Crystal record: VCrCSi (R3m)

This crystal was derived from TiMoCSi (R3m; itself made from TiMoC2 by substitution) by replacing Mo by Cr, then replacing Ti by V.

Method
PBEsol: plane-wave DFT (VASP), gave the structure
PET-OMat-S: machine-learned potential, relaxed for itself

Computing times, on virtual CPUs of a shared Intel Xeon server
Method | k-points | One run
PBEsol (VASP) | 15×15×15 | 3.5 min on 2 CPUs
PET-OMat-S | n/a | under 1 s on 1 CPU
One run is the wall time to compute the 4-atom cell from scratch, at fixed geometry with those k-points, plus any analysis of its bands, orbitals and charges, which differs between methods.

The formation energy's elemental references include diamond-cubic C. The Fermi velocity is from interpolated bands, which at times puts it 10 to 20% too low. The density of states is a broadened average over interpolated bands, and can be 20% or more from the value at the Fermi level itself. The spins were started parallel, and another order may lie lower.

Structure
The crystal is trigonal (R3m). Its primitive cell in fractional coordinates:
a, b, c = 2.826, 2.826, 6.447 Å; α, β, γ = 102.66°, 90°, 60°
C 0.2473 0.5053 0.258
Si 0.7518 0.4964 0.7446
V 0.9753 0.0494 0.0741
Cr 0.5256 0.9488 0.4233

Properties
Property | PBEsol | PET-OMat-S
Formation energy (eV/atom) | −0.366 | −0.319
Spin moment per atom (μB) | 0.09 | n/a
Volume per atom (Å³) | 10.79 | 11.14
Density of states at E_F (states/eV per atom) | 1.08 | n/a
Mean Fermi velocity (10⁵ m/s) | 2.3 | n/a

It has no band gap in PBEsol, and the states at the Fermi level are mainly Cr d and V d.

Stability
At 0 K, PET-OMat-S finds it unstable against strain.